Crystal record: Li2Ti3TaO8 (P4332)

Li2Ti3TaO8 was built from Li2Ti3NbO8 (P4332) by replacing Nb by Ta.

The geometry is from r2SCAN (our DFT code, 500 eV cutoff) under symmetry constraints. Values from PBEsol (our DFT code) and the machine-learned potential PET-OMat-S follow a separate relaxation.

Computing times, on virtual CPUs of a shared AMD EPYC server
Method | k-points | One run
r2SCAN (our DFT code) | 4×4×4 | 2.2 min on 2 CPUs
PBEsol (our DFT code) | 4×4×4 | 2 min on 2 CPUs
OFR2 (VASP) | 4×4×4 | not given
r2SCAN (our DFT code, second run) | 4×4×4 | 1.8 min on 2 CPUs
HSE06 (VASP) | 2×2×2 | not given
PET-OMat-S | n/a | 1 s on 1 CPU
PBEsol+DMFT (w2dynamics) | 4×4×4 | not given
One run is the wall time to compute the 56-atom cell from scratch, at fixed geometry with those k-points, plus any analysis of its bands, orbitals and charges, which differs between methods. DMFT's k-points and times are for primitive cells, which can have fewer atoms, and one run covers its bands and all the iterations of its loop.

The density of states is a broadened average over interpolated bands, and can be 20% or more from the value at the Fermi level itself.

The crystal is cubic, P4332 (No. 212), with a = 8.474 Å. Its sites are Li 8c (0.249, 0.251, 0.749); O 24e (0.136, 0.363, 0.138), 8c (0.364, 0.364, 0.364); Ti 12d (0.130, 0.375, 0.380); Ta 4a (0.125, 0.125, 0.125).

At 0 K, PBEsol finds no imaginary vibration at the zone centre.

Property | r2SCAN | PBEsol | PET-OMat-S
Formation energy (eV/atom) | −2.961 | −2.810 | n/a
Volume per atom (Å³) | 10.87 | 10.73 | 11.14
Bulk modulus (GPa) | 135 | 133 | 111
Density of states within 0.4 eV of E_F (states/eV per atom) | 0.44 | 0.46 | n/a
Shear modulus (GPa) | 63 | 62 | 51
Debye temperature from elasticity (K) | 529 | 521 | 475
Highest phonon at Γ (cm⁻¹) | n/a | 624 | 601

It has no band gap in r2SCAN, and the states at the Fermi level are mainly Ti d. Dynamical mean-field theory (PBEsol+DMFT in w2dynamics; U = 4.6 eV and J = 0.57 eV on Ti d; a static U of 8 eV on O p) describes the paramagnet at 600 K. Such results depend on U and J, and some true Mott insulators stay metals. The paramagnet is a Fermi liquid. It has a mass enhancement of 1.6 and no large unscreened d moment.